Relaxed structures: Ag2F

Films of Ag2F with (11-20) faces were cut to different thicknesses. Each has the bulk's composition, and bare surfaces. The in-plane lattice was held at the bulk's, and all atoms relaxed.

Ag2F (P-3m1), relaxed in PBE:
{"group": "P-3m1", "cell": {"a": 3.046, "c": 5.79}, "sites": [["Ag", "2d", "1/3", "2/3", 0.3081], ["F", "1a", 0, 0, 0]]}

The (11-20) surface of Ag2F (P-3m1), 4.6 Å film, relaxed in PBE:
9
Lattice="5.79 0 0 0 5.2758 0 0 0 16.046" pbc="T T F"
F 0 2.638 6.436
Ag 3.925 1.025 6.614
Ag 1.865 4.251 6.614
F 0 0 8.023
Ag 1.647 1.73 8.023
Ag 4.143 3.545 8.023
Ag 3.925 1.025 9.432
Ag 1.865 4.251 9.432
F 0 2.638 9.61

The (11-20) surface of Ag2F (P-3m1), 6.1 Å film, relaxed in PBE:
12
Lattice="5.79 0 0 0 5.2758 0 0 0 17.5689" pbc="T T F"
F 0 2.638 6.494
Ag 3.998 0.925 6.621
Ag 1.792 4.351 6.621
F 0 0 8.006
Ag 1.752 1.745 7.976
Ag 4.038 3.531 7.976
Ag 4.038 0.893 9.593
F 0 2.638 9.563
Ag 1.752 4.383 9.593
Ag 1.792 1.713 10.948
Ag 3.998 3.563 10.948
F 0 0 11.075

The (11-20) surface of Ag2F (P-3m1), 7.6 Å film, relaxed in PBE:
15
Lattice="5.79 0 0 0 5.2758 0 0 0 19.0919" pbc="T T F"
F 0 2.638 6.431
Ag 3.982 0.934 6.664
Ag 1.808 4.341 6.664
F 0 0 8.023
Ag 1.7 1.762 7.952
Ag 4.09 3.514 7.952
Ag 3.917 0.95 9.546
F 0 2.638 9.546
Ag 1.873 4.326 9.546
F 0 0 11.069
Ag 1.7 1.762 11.14
Ag 4.09 3.514 11.14
Ag 3.982 0.934 12.428
Ag 1.808 4.341 12.428
F 0 2.638 12.661
